Relaxed structures: GeSi2O6

In GeSi2O6, one Ge atom in 4 was replaced by Al or Sb. All runs used one cell of 36 atoms, in which the atoms and the lattice relaxed.

Sb substituting for Ge in GeSi2O6 (C2), 1 in 4, spin-polarized, relaxed in PBE (VASP):
36
Lattice="-0.1257 4.9973 -5.7083 0.1257 4.9973 5.7083 8.8856 0 0.1991" pbc="T T T"
O 5.113 5.601 -3.792
Si 1.931 3.867 -3.744
Si 6.58 6.228 -3.441
O 1.848 5.303 -2.984
O 6.28 2.815 -2.911
O 2.319 2.745 -2.631
O 7.202 5.261 -2.278
Si 2.336 6.372 -1.847
Si 6.822 3.779 -1.707
O 3.77 5.949 -1.176
O 8.207 3.191 -1.077
O 8.289 8.518 -1.105
O 1.258 1.208 -0.706
O 1.237 6.437 -0.639
O 5.712 8.886 -0.567
O 5.665 3.858 -0.547
Ge 0 2.21 0
Ge 0 7.499 0
Sb 4.443 0.213 0.1
Ge 4.443 4.947 0.1
O 3.22 3.858 0.746
O 7.648 6.437 0.838
O 3.174 8.886 0.766
O 7.627 1.208 0.905
O 0.679 3.191 1.276
O 0.597 8.518 1.304
O 5.116 5.949 1.375
Si 2.064 3.779 1.906
Si 6.55 6.372 2.046
O 1.684 5.261 2.477
O 6.567 2.745 2.83
O 2.606 2.815 3.11
O 7.037 5.303 3.183
Si 2.305 6.228 3.64
Si 6.955 3.867 3.943
O 3.773 5.601 3.992
